Relaxed structures: Ca2TeCl2

In Ca2TeCl2, one Te atom in 6 was replaced by Se, Br or Sb. All runs used one cell of 30 atoms, in which the atoms and the lattice relaxed.

Ca2TeCl2 (P-3m1), relaxed in r2SCAN:
{"group": "P-3m1", "cell": {"a": 4.491, "c": 8.083}, "sites": [["Ca", "2d", "1/3", "2/3", 0.2331], ["Cl", "2d", "1/3", "2/3", 0.6327], ["Te", "1a", 0, 0, 0]]}

Se substituting for Te in Ca2TeCl2 (P-3m1), 1 in 6, relaxed in r2SCAN (doubtful: the cells may differ in a second way, such as a distortion that only some of them made, so their differences needn't come from the stated change):
{"group": "P-31m", "cell": {"a": 7.498, "c": 17.904}, "sites": [["Ca", "6k", 0, 0.3231, 0.1029], ["Ca", "6k", 0, 0.3334, 0.6074], ["Cl", "6k", 0, 0.333, 0.3235], ["Cl", "6k", 0, 0.3358, 0.8276], ["Se", "1a", 0, 0, 0], ["Te", "1b", 0, 0, 0.5], ["Te", "2c", "1/3", "2/3", 0], ["Te", "2d", "1/3", "2/3", 0.5]]}

Se substituting for Te in Ca2TeCl2 (P-3m1), 1 in 6, relaxed in PBEsol (doubtful: the cells may differ in a second way, such as a distortion that only some of them made, so their differences needn't come from the stated change):
{"group": "P-31m", "cell": {"a": 7.412, "c": 17.666}, "sites": [["Ca", "6k", 0, 0.323, 0.1032], ["Ca", "6k", 0, 0.3334, 0.6077], ["Cl", "6k", 0, 0.333, 0.3231], ["Cl", "6k", 0, 0.3366, 0.8272], ["Se", "1a", 0, 0, 0], ["Te", "1b", 0, 0, 0.5], ["Te", "2c", "1/3", "2/3", 0], ["Te", "2d", "1/3", "2/3", 0.5]]}

Se substituting for Te in Ca2TeCl2 (P-3m1), 1 in 6, relaxed in r2SCAN+D3(BJ) (doubtful: it relaxed to a cell whose proportions differ from the given one's by over 8%):
{"group": "P-31m", "cell": {"a": 7.65, "c": 16.21}, "sites": [["Ca", "6k", 0, 0.3232, 0.1115], ["Ca", "6k", 0, 0.3336, 0.6164], ["Cl", "6k", 0, 0.3323, 0.3149], ["Cl", "6k", 0, 0.3362, 0.8194], ["Se", "1a", 0, 0, 0], ["Te", "1b", 0, 0, 0.5], ["Te", "2c", "1/3", "2/3", 0], ["Te", "2d", "1/3", "2/3", 0.5]]}

Br substituting for Te in Ca2TeCl2 (P-3m1), 1 in 6, spin-polarized, relaxed in r2SCAN:
{"group": "P-31m", "cell": {"a": 7.797, "c": 15.925}, "sites": [["Br", "1a", 0, 0, 0], ["Ca", "6k", 0, 0.3322, 0.6164], ["Ca", "6k", 0, 0.3486, 0.1194], ["Cl", "6k", 0, 0.3156, 0.8203], ["Cl", "6k", 0, 0.3399, 0.3129], ["Te", "1b", 0, 0, 0.5], ["Te", "2c", "1/3", "2/3", 0], ["Te", "2d", "1/3", "2/3", 0.5]]}

Br substituting for Te in Ca2TeCl2 (P-3m1), 1 in 6, spin-polarized, relaxed in PBEsol:
{"group": "P-31m", "cell": {"a": 7.729, "c": 15.594}, "sites": [["Br", "1a", 0, 0, 0], ["Ca", "6k", 0, 0.332, 0.6168], ["Ca", "6k", 0, 0.3464, 0.1192], ["Cl", "6k", 0, 0.3186, 0.8197], ["Cl", "6k", 0, 0.3395, 0.3124], ["Te", "1b", 0, 0, 0.5], ["Te", "2c", "1/3", "2/3", 0], ["Te", "2d", "1/3", "2/3", 0.5]]}

Br substituting for Te in Ca2TeCl2 (P-3m1), 1 in 6, spin-polarized, relaxed in r2SCAN+D3(BJ):
{"group": "P-31m", "cell": {"a": 7.774, "c": 15.677}, "sites": [["Br", "1a", 0, 0, 0], ["Ca", "6k", 0, 0.3319, 0.6174], ["Ca", "6k", 0, 0.3485, 0.12], ["Cl", "6k", 0, 0.3154, 0.8195], ["Cl", "6k", 0, 0.3407, 0.3124], ["Te", "1b", 0, 0, 0.5], ["Te", "2c", "1/3", "2/3", 0], ["Te", "2d", "1/3", "2/3", 0.5]]}

Sb substituting for Te in Ca2TeCl2 (P-3m1), 1 in 6, spin-polarized, relaxed in r2SCAN (doubtful: the cells may differ in a second way, such as a distortion that only some of them made, so their differences needn't come from the stated change):
{"group": "P-31m", "cell": {"a": 7.493, "c": 18.173}, "sites": [["Ca", "6k", 0, 0.329, 0.1094], ["Ca", "6k", 0, 0.3335, 0.6058], ["Cl", "6k", 0, 0.3327, 0.326], ["Cl", "6k", 0, 0.338, 0.8229], ["Sb", "1a", 0, 0, 0], ["Te", "1b", 0, 0, 0.5], ["Te", "2c", "1/3", "2/3", 0], ["Te", "2d", "1/3", "2/3", 0.5]]}

Sb substituting for Te in Ca2TeCl2 (P-3m1), 1 in 6, spin-polarized, relaxed in PBEsol (doubtful: the cells may differ in a second way, such as a distortion that only some of them made, so their differences needn't come from the stated change):
{"group": "P-31m", "cell": {"a": 7.395, "c": 18.021}, "sites": [["Ca", "6k", 0, 0.3288, 0.1095], ["Ca", "6k", 0, 0.3335, 0.6058], ["Cl", "6k", 0, 0.3328, 0.3259], ["Cl", "6k", 0, 0.3381, 0.8228], ["Sb", "1a", 0, 0, 0], ["Te", "1b", 0, 0, 0.5], ["Te", "2c", "1/3", "2/3", 0], ["Te", "2d", "1/3", "2/3", 0.5]]}

Sb substituting for Te in Ca2TeCl2 (P-3m1), 1 in 6, spin-polarized, relaxed in r2SCAN+D3(BJ) (doubtful: it relaxed to a cell whose proportions differ from the given one's by over 8%):
{"group": "P-31m", "cell": {"a": 7.675, "c": 16.323}, "sites": [["Ca", "6k", 0, 0.3303, 0.1191], ["Ca", "6k", 0, 0.3337, 0.6153], ["Cl", "6k", 0, 0.3317, 0.3173], ["Cl", "6k", 0, 0.3374, 0.8141], ["Sb", "1a", 0, 0, 0], ["Te", "1b", 0, 0, 0.5], ["Te", "2c", "1/3", "2/3", 0], ["Te", "2d", "1/3", "2/3", 0.5]]}
